Relaxed structures: In2AlAs2Sb

A uniaxial stress strained In2AlAs2Sb along [001]. Positive strain is tensile. Indices refer to the conventional cell of the ordered crystal (Imm2). On the tetragonal axes of the simpler crystal in which Al and In aren't told apart, [001] is of the type <001>. The atoms and the rest of the lattice relaxed, so that the only stress is the imposed one.

In2AlAs2Sb (Imm2), relaxed in LDA (VASP):
{"group": "Imm2", "cell": {"a": 4.273, "b": 4.299, "c": 18.126}, "sites": [["Al", "2a", 0, 0, 0.9086], ["As", "2b", 0, 0.5, 0.3371], ["As", "2b", 0, 0.5, 0.6704], ["In", "2a", 0, 0, 0.2536], ["In", "2a", 0, 0, 0.588], ["Sb", "2b", 0, 0.5, 0.9924]]}

In2AlAs2Sb (Imm2), relaxed in PBE+D3 (GPAW):
{"group": "Imm2", "cell": {"a": 4.325, "b": 4.356, "c": 18.384}, "sites": [["Al", "2a", 0, 0, 0.909], ["As", "2b", 0, 0.5, 0.3374], ["As", "2b", 0, 0.5, 0.6703], ["In", "2a", 0, 0, 0.254], ["In", "2a", 0, 0, 0.5876], ["Sb", "2b", 0, 0.5, 0.9918]]}

In2AlAs2Sb (Imm2), -2% uniaxial strain along [001], relaxed in LDA (VASP):
{"group": "Imm2", "cell": {"a": 4.303, "b": 4.329, "c": 17.764}, "sites": [["Al", "2b", 0, 0.5, 0.9084], ["As", "2a", 0, 0, 0.3372], ["As", "2a", 0, 0, 0.6706], ["In", "2b", 0, 0.5, 0.2537], ["In", "2b", 0, 0.5, 0.5881], ["Sb", "2a", 0, 0, 0.9921]]}

In2AlAs2Sb (Imm2), -2% uniaxial strain along [001], relaxed in PBE+D3 (GPAW):
{"group": "Imm2", "cell": {"a": 4.356, "b": 4.385, "c": 18.016}, "sites": [["Al", "2b", 0, 0.5, 0.9087], ["As", "2a", 0, 0, 0.3375], ["As", "2a", 0, 0, 0.6705], ["In", "2b", 0, 0.5, 0.2541], ["In", "2b", 0, 0.5, 0.5876], ["Sb", "2a", 0, 0, 0.9916]]}

In2AlAs2Sb (Imm2), -1% uniaxial strain along [001], relaxed in LDA (VASP):
{"group": "Imm2", "cell": {"a": 4.288, "b": 4.314, "c": 17.945}, "sites": [["Al", "2a", 0, 0, 0.9085], ["As", "2b", 0, 0.5, 0.3371], ["As", "2b", 0, 0.5, 0.6705], ["In", "2a", 0, 0, 0.2537], ["In", "2a", 0, 0, 0.588], ["Sb", "2b", 0, 0.5, 0.9922]]}

In2AlAs2Sb (Imm2), -1% uniaxial strain along [001], relaxed in PBE+D3 (GPAW):
{"group": "Imm2", "cell": {"a": 4.34, "b": 4.37, "c": 18.2}, "sites": [["Al", "2a", 0, 0, 0.9089], ["As", "2b", 0, 0.5, 0.3375], ["As", "2b", 0, 0.5, 0.6704], ["In", "2a", 0, 0, 0.254], ["In", "2a", 0, 0, 0.5876], ["Sb", "2b", 0, 0.5, 0.9917]]}

In2AlAs2Sb (Imm2), +1% uniaxial strain along [001], relaxed in LDA (VASP):
{"group": "Imm2", "cell": {"a": 4.257, "b": 4.286, "c": 18.307}, "sites": [["Al", "2a", 0, 0, 0.9087], ["As", "2b", 0, 0.5, 0.337], ["As", "2b", 0, 0.5, 0.6703], ["In", "2a", 0, 0, 0.2536], ["In", "2a", 0, 0, 0.588], ["Sb", "2b", 0, 0.5, 0.9924]]}

In2AlAs2Sb (Imm2), +1% uniaxial strain along [001], relaxed in PBE+D3 (GPAW):
{"group": "Imm2", "cell": {"a": 4.309, "b": 4.342, "c": 18.567}, "sites": [["Al", "2a", 0, 0, 0.9091], ["As", "2b", 0, 0.5, 0.3374], ["As", "2b", 0, 0.5, 0.6703], ["In", "2a", 0, 0, 0.2539], ["In", "2a", 0, 0, 0.5875], ["Sb", "2b", 0, 0.5, 0.9918]]}

In2AlAs2Sb (Imm2), +2% uniaxial strain along [001], relaxed in LDA (VASP):
{"group": "Imm2", "cell": {"a": 4.242, "b": 4.272, "c": 18.489}, "sites": [["Al", "2b", 0, 0.5, 0.9088], ["As", "2a", 0, 0, 0.3369], ["As", "2a", 0, 0, 0.6703], ["In", "2b", 0, 0.5, 0.2535], ["In", "2b", 0, 0.5, 0.588], ["Sb", "2a", 0, 0, 0.9925]]}

In2AlAs2Sb (Imm2), +2% uniaxial strain along [001], relaxed in PBE+D3 (GPAW):
{"group": "Imm2", "cell": {"a": 4.295, "b": 4.328, "c": 18.751}, "sites": [["Al", "2a", 0, 0, 0.9091], ["As", "2b", 0, 0.5, 0.3374], ["As", "2b", 0, 0.5, 0.6702], ["In", "2a", 0, 0, 0.2539], ["In", "2a", 0, 0, 0.5875], ["Sb", "2b", 0, 0.5, 0.9919]]}

In2AlAs2Sb (Imm2), +2% uniaxial strain along [001], other dimensions held, relaxed in LDA (VASP):
{"group": "Imm2", "cell": {"a": 4.273, "b": 4.299, "c": 18.489}, "sites": [["Al", "2b", 0, 0.5, 0.9088], ["As", "2a", 0, 0, 0.3369], ["As", "2a", 0, 0, 0.6703], ["In", "2b", 0, 0.5, 0.2535], ["In", "2b", 0, 0.5, 0.588], ["Sb", "2a", 0, 0, 0.9926]]}

In2AlAs2Sb (Imm2), +2% uniaxial strain along [001], other dimensions held, relaxed in PBE+D3 (GPAW):
{"group": "Imm2", "cell": {"a": 4.325, "b": 4.356, "c": 18.751}, "sites": [["Al", "2b", 0, 0.5, 0.9092], ["As", "2a", 0, 0, 0.3374], ["As", "2a", 0, 0, 0.6702], ["In", "2b", 0, 0.5, 0.2539], ["In", "2b", 0, 0.5, 0.5875], ["Sb", "2a", 0, 0, 0.9919]]}
